Relaxed structures: ZnSnN2

One point defect at a time was put into ZnSnN2: N vacancy (next to 3 Sn and 1 Zn); Zn vacancy; Zn-on-Sn antisite. The perfect cell has 28 atoms. Its lattice was held, and the atoms relaxed.

A neutral N vacancy (next to 3 Sn and 1 Zn) in ZnSnN2 (R3m), 28-atom cell, relaxed in PBE (VASP):
{"group": "R3", "cell": {"a": 9.062, "c": 16.628}, "sites": [["N", "3a", 0, 0, 0.7003], ["N", "9b", 0.0464, 0.8084, 0.8612], ["N", "9b", 0.0484, 0.8087, 0.3657], ["N", "9b", 0.1429, 0.4289, 0.7002], ["N", "9b", 0.1434, 0.429, 0.1951], ["Sn", "3a", 0, 0, 0.5777], ["Sn", "9b", 0.0457, 0.8173, 0.2423], ["Sn", "9b", 0.1416, 0.4279, 0.5763], ["Zn", "3a", 0, 0, 0.0559], ["Zn", "9b", 0.0485, 0.8106, 0.733], ["Zn", "9b", 0.145, 0.4308, 0.0669]]}

A neutral Zn vacancy in ZnSnN2 (R3m), 28-atom cell, spin-polarized, relaxed in PBE (VASP):
{"group": "R3", "cell": {"a": 9.062, "c": 16.628}, "sites": [["N", "3a", 0, 0, 0.2719], ["N", "3a", 0, 0, 0.7694], ["N", "9b", 0.0475, 0.8077, 0.9377], ["N", "9b", 0.0477, 0.8094, 0.4329], ["N", "9b", 0.12, 0.4015, 0.2682], ["N", "9b", 0.1447, 0.4298, 0.7648], ["Sn", "3a", 0, 0, 0.1486], ["Sn", "9b", 0.0482, 0.8125, 0.8138], ["Sn", "9b", 0.143, 0.4285, 0.1474], ["Zn", "9b", 0.0458, 0.8076, 0.3047], ["Zn", "9b", 0.1465, 0.4322, 0.6381]]}

A neutral Zn-on-Sn antisite in ZnSnN2 (R3m), 28-atom cell, spin-polarized, relaxed in PBE (VASP):
{"group": "R3", "cell": {"a": 9.062, "c": 16.628}, "sites": [["N", "3a", 0, 0, 0.125], ["N", "3a", 0, 0, 0.6239], ["N", "9b", 0.0469, 0.8092, 0.2901], ["N", "9b", 0.0484, 0.8092, 0.7944], ["N", "9b", 0.1429, 0.4279, 0.1278], ["N", "9b", 0.144, 0.4304, 0.6229], ["Sn", "9b", 0.0531, 0.8099, 0.6699], ["Sn", "9b", 0.139, 0.4234, 0.0033], ["Zn", "3a", 0, 0, 0.0036], ["Zn", "3a", 0, 0, 0.4958], ["Zn", "9b", 0.0464, 0.8139, 0.1607], ["Zn", "9b", 0.1441, 0.4297, 0.4981]]}
